Relaxed structures: SnSi2Ge3

In SnSi2Ge3, one Si atom in 8 (site 1 of 2) was replaced by B or Al. All runs used one cell of 24 atoms, in which the atoms and the lattice relaxed.

SnSi2Ge3 (Pmn21), relaxed in rev-vdW-DF2 (CP2K):
{"group": "Pmn2_1", "cell": {"a": 4.086, "b": 12.441, "c": 5.803}, "sites": [["Ge", "2a", 0, 0.0799, 0.2631], ["Ge", "2a", 0, 0.4015, 0.2153], ["Ge", "2a", 0, 0.7687, 0.265], ["Si", "2a", 0, 0.2345, 0.0017], ["Si", "2a", 0, 0.9231, 0.0048], ["Sn", "2a", 0, 0.5917, 0.0002]]}

B substituting for Si (site 1 of 2) in SnSi2Ge3 (Pmn21), 1 in 8, relaxed in r2SCAN (VASP):
24
Lattice="-3.9456 -0.0019 -5.6986 3.9456 -0.0019 -5.6986 0 -12.1069 -0.0041" pbc="T T T"
Ge 0 -11.112 -7.209
Ge 0 -2.793 -7.191
Ge 0 -7.253 -6.929
Si 0 -9.265 -5.677
Sn 0 -4.952 -5.709
Si 0 -0.907 -5.718
Ge -2.16 -9.313 -4.51
Ge 2.16 -9.313 -4.51
Ge -1.969 -0.93 -4.316
Ge 1.969 -0.93 -4.316
Ge -1.982 -4.89 -4.048
Ge 1.982 -4.89 -4.048
Si -1.958 -11.092 -2.879
Si 1.958 -11.092 -2.879
Sn -1.943 -7.234 -2.893
Sn 1.943 -7.234 -2.893
Si -1.969 -2.838 -2.851
Si 1.969 -2.838 -2.851
Ge 0 -2.807 -1.469
Ge 0 -10.929 -1.398
Ge 0 -7.493 -1.132
B 0 -9.283 -0.026
Sn 0 -5.059 -0.046
Si 0 -0.862 -0.03

B substituting for Si (site 1 of 2) in SnSi2Ge3 (Pmn21), 1 in 8, relaxed in PBEsol (GPAW):
24
Lattice="-3.9421 -0.0019 -5.6978 3.9421 -0.0019 -5.6978 0 -12.1033 -0.0041" pbc="T T T"
Ge 0 -11.104 -7.211
Ge 0 -2.797 -7.187
Ge 0 -7.249 -6.934
Si 0 -9.262 -5.667
Sn 0 -4.954 -5.713
Si 0 -0.903 -5.717
Ge -2.168 -9.306 -4.516
Ge 2.168 -9.306 -4.516
Ge -1.967 -0.926 -4.314
Ge 1.967 -0.926 -4.314
Ge -1.98 -4.899 -4.047
Ge 1.98 -4.899 -4.047
Si -1.951 -11.081 -2.877
Si 1.951 -11.081 -2.877
Sn -1.937 -7.238 -2.896
Sn 1.937 -7.238 -2.896
Si -1.965 -2.838 -2.85
Si 1.965 -2.838 -2.85
Ge 0 -2.814 -1.459
Ge 0 -10.911 -1.394
Ge 0 -7.497 -1.131
Sn 0 -5.068 -0.05
B 0 -9.278 -0.023
Si 0 -0.855 -0.031

B substituting for Si (site 1 of 2) in SnSi2Ge3 (Pmn21), 1 in 8, relaxed in rev-vdW-DF2 (CP2K):
24
Lattice="-3.9998 -0.0011 -5.7752 3.9998 -0.0011 -5.7752 0 -12.283 -0.0024" pbc="T T T"
Ge 0 -11.272 -7.312
Ge 0 -2.821 -7.29
Ge 0 -7.365 -7.013
Si 0 -9.41 -5.75
Sn 0 -5.016 -5.782
Si 0 -0.912 -5.797
Ge -2.196 -9.463 -4.577
Ge 2.196 -9.463 -4.577
Ge -1.995 -0.939 -4.378
Ge 1.995 -0.939 -4.378
Ge -2.009 -4.955 -4.091
Ge 2.009 -4.955 -4.091
Si -1.983 -11.256 -2.917
Si 1.983 -11.256 -2.917
Sn -1.969 -7.351 -2.931
Sn 1.969 -7.351 -2.931
Si -1.996 -2.866 -2.888
Si 1.996 -2.866 -2.888
Ge 0 -2.833 -1.489
Ge 0 -11.083 -1.42
Ge 0 -7.619 -1.136
B 0 -9.431 -0.026
Sn 0 -5.128 -0.044
Si 0 -0.865 -0.031

Al substituting for Si (site 1 of 2) in SnSi2Ge3 (Pmn21), 1 in 8, relaxed in r2SCAN (VASP):
24
Lattice="-4.0562 0.0064 -5.7611 4.0562 0.0064 -5.7611 0 -12.1818 0.0137" pbc="T T T"
Al 0 -9.295 -11.483
Ge 0 -11.189 -7.26
Ge 0 -2.828 -7.292
Ge 0 -7.298 -7.024
Sn 0 -4.99 -5.757
Si 0 -0.936 -5.787
Si 0 -9.306 -5.707
Ge -1.999 -9.361 -4.374
Ge 1.999 -9.361 -4.374
Ge -2.036 -0.969 -4.406
Ge 2.036 -0.969 -4.406
Ge -2.039 -4.894 -4.15
Ge 2.039 -4.894 -4.15
Si -2.005 -11.241 -2.877
Si 2.005 -11.241 -2.877
Sn -2.003 -7.195 -2.862
Sn 2.003 -7.195 -2.862
Si -2.029 -2.864 -2.891
Si 2.029 -2.864 -2.891
Ge 0 -2.816 -1.55
Ge 0 -11.245 -1.514
Ge 0 -7.227 -1.246
Sn 0 -4.944 -0.009
Si 0 -0.951 -0.028

Al substituting for Si (site 1 of 2) in SnSi2Ge3 (Pmn21), 1 in 8, relaxed in PBEsol (GPAW):
24
Lattice="-4.0582 0.0061 -5.7591 4.0582 0.0061 -5.7591 0 -12.1768 0.0132" pbc="T T T"
Al 0 -9.294 -11.476
Ge 0 -11.183 -7.261
Ge 0 -2.834 -7.284
Ge 0 -7.289 -7.033
Sn 0 -4.991 -5.759
Si 0 -0.934 -5.782
Si 0 -9.301 -5.708
Ge -1.999 -9.35 -4.367
Ge 1.999 -9.35 -4.367
Ge -2.037 -0.97 -4.406
Ge 2.037 -0.97 -4.406
Ge -2.04 -4.9 -4.154
Ge 2.04 -4.9 -4.154
Si -2.008 -11.241 -2.873
Si 2.008 -11.241 -2.873
Sn -1.999 -7.19 -2.863
Sn 1.999 -7.19 -2.863
Si -2.031 -2.865 -2.889
Si 2.031 -2.865 -2.889
Ge 0 -11.24 -1.514
Ge 0 -2.815 -1.549
Ge 0 -7.217 -1.241
Sn 0 -4.934 -0.012
Si 0 -0.951 -0.023

Al substituting for Si (site 1 of 2) in SnSi2Ge3 (Pmn21), 1 in 8, relaxed in rev-vdW-DF2 (CP2K):
24
Lattice="-4.117 0.0054 -5.8426 4.117 0.0054 -5.8426 0 -12.3505 0.0115" pbc="T T T"
Al 0 -9.443 -11.642
Ge 0 -11.345 -7.373
Ge 0 -2.858 -7.396
Ge 0 -7.41 -7.125
Si 0 -0.943 -5.868
Si 0 -9.449 -5.786
Sn 0 -5.056 -5.836
Ge -2.067 -0.98 -4.475
Ge 2.067 -0.98 -4.475
Ge -2.037 -9.505 -4.448
Ge 2.037 -9.505 -4.448
Ge -2.07 -4.956 -4.206
Ge 2.07 -4.956 -4.206
Si -2.034 -11.406 -2.918
Si 2.034 -11.406 -2.918
Sn -2.026 -7.304 -2.902
Sn 2.026 -7.304 -2.902
Si -2.061 -2.892 -2.93
Si 2.061 -2.892 -2.93
Ge 0 -2.839 -1.579
Ge 0 -11.393 -1.542
Ge 0 -7.338 -1.248
Sn 0 -4.999 -0.008
Si 0 -0.958 -0.027
